Relaxed structures: Hg4Zn2S3Te3

In Hg4Zn2S3Te3 at 3 GPa, every Hg atom was replaced by Mg or Pb. Each began in the structure of Hg4Zn2S3Te3, and the atoms and the lattice relaxed at 3 GPa within its symmetry.

Mg4Zn2S3Te3 (P3m1), at 3 GPa, relaxed in r2SCAN (VASP):
{"group": "P3m1", "cell": {"a": 4.138, "c": 20.235}, "sites": [["Mg", "1a", 0, 0, 0.4839], ["Mg", "1b", "1/3", "2/3", 0.156], ["Mg", "1b", "1/3", "2/3", 0.6775], ["Mg", "1c", "2/3", "1/3", 0.8283], ["S", "1a", 0, 0, 0.1263], ["S", "1b", "1/3", "2/3", 0.7968], ["S", "1c", "2/3", "1/3", 0.4538], ["Te", "1a", 0, 0, 0.6195], ["Te", "1b", "1/3", "2/3", 0.2919], ["Te", "1c", "2/3", "1/3", 0.9643], ["Zn", "1a", 0, 0, 0.0122], ["Zn", "1c", "2/3", "1/3", 0.3396]]}

Mg4Zn2S3Te3 (P3m1), at 3 GPa, relaxed in PBEsol (VASP):
{"group": "P3m1", "cell": {"a": 4.123, "c": 20.123}, "sites": [["Mg", "1a", 0, 0, 0.483], ["Mg", "1b", "1/3", "2/3", 0.1556], ["Mg", "1b", "1/3", "2/3", 0.6778], ["Mg", "1c", "2/3", "1/3", 0.8285], ["S", "1a", 0, 0, 0.1264], ["S", "1b", "1/3", "2/3", 0.7977], ["S", "1c", "2/3", "1/3", 0.4536], ["Te", "1a", 0, 0, 0.6189], ["Te", "1b", "1/3", "2/3", 0.292], ["Te", "1c", "2/3", "1/3", 0.9648], ["Zn", "1a", 0, 0, 0.0123], ["Zn", "1c", "2/3", "1/3", 0.3395]]}

Mg4Zn2S3Te3 (P3m1), at 3 GPa, relaxed in SOGGA (VASP):
{"group": "P3m1", "cell": {"a": 4.114, "c": 20.056}, "sites": [["Mg", "1a", 0, 0, 0.4824], ["Mg", "1b", "1/3", "2/3", 0.1553], ["Mg", "1b", "1/3", "2/3", 0.6781], ["Mg", "1c", "2/3", "1/3", 0.8285], ["S", "1a", 0, 0, 0.1265], ["S", "1b", "1/3", "2/3", 0.7981], ["S", "1c", "2/3", "1/3", 0.4535], ["Te", "1a", 0, 0, 0.6186], ["Te", "1b", "1/3", "2/3", 0.292], ["Te", "1c", "2/3", "1/3", 0.965], ["Zn", "1a", 0, 0, 0.0125], ["Zn", "1c", "2/3", "1/3", 0.3395]]}

Pb4Zn2S3Te3 (P3m1), at 3 GPa, relaxed in r2SCAN (VASP):
{"group": "P3m1", "cell": {"a": 4.205, "c": 24.953}, "sites": [["Pb", "1a", 0, 0, 0.4776], ["Pb", "1b", "1/3", "2/3", 0.1639], ["Pb", "1b", "1/3", "2/3", 0.6791], ["Pb", "1c", "2/3", "1/3", 0.8508], ["S", "1a", 0, 0, 0.1127], ["S", "1b", "1/3", "2/3", 0.7987], ["S", "1c", "2/3", "1/3", 0.4266], ["Te", "1a", 0, 0, 0.608], ["Te", "1b", "1/3", "2/3", 0.2977], ["Te", "1c", "2/3", "1/3", 0.9838], ["Zn", "1a", 0, 0, 0.0186], ["Zn", "1c", "2/3", "1/3", 0.3324]]}

Pb4Zn2S3Te3 (P3m1), at 3 GPa, relaxed in PBEsol (VASP):
{"group": "P3m1", "cell": {"a": 4.169, "c": 24.648}, "sites": [["Pb", "1a", 0, 0, 0.4788], ["Pb", "1b", "1/3", "2/3", 0.1643], ["Pb", "1b", "1/3", "2/3", 0.6798], ["Pb", "1c", "2/3", "1/3", 0.8506], ["S", "1a", 0, 0, 0.1126], ["S", "1b", "1/3", "2/3", 0.7979], ["S", "1c", "2/3", "1/3", 0.4272], ["Te", "1a", 0, 0, 0.6077], ["Te", "1b", "1/3", "2/3", 0.2972], ["Te", "1c", "2/3", "1/3", 0.9825], ["Zn", "1a", 0, 0, 0.0183], ["Zn", "1c", "2/3", "1/3", 0.3332]]}

Pb4Zn2S3Te3 (P3m1), at 3 GPa, relaxed in SOGGA (VASP):
{"group": "P3m1", "cell": {"a": 4.14, "c": 24.673}, "sites": [["Pb", "1a", 0, 0, 0.479], ["Pb", "1b", "1/3", "2/3", 0.1645], ["Pb", "1b", "1/3", "2/3", 0.68], ["Pb", "1c", "2/3", "1/3", 0.8507], ["S", "1a", 0, 0, 0.1123], ["S", "1b", "1/3", "2/3", 0.7975], ["S", "1c", "2/3", "1/3", 0.427], ["Te", "1a", 0, 0, 0.6075], ["Te", "1b", "1/3", "2/3", 0.2971], ["Te", "1c", "2/3", "1/3", 0.9823], ["Zn", "1a", 0, 0, 0.0186], ["Zn", "1c", "2/3", "1/3", 0.3335]]}
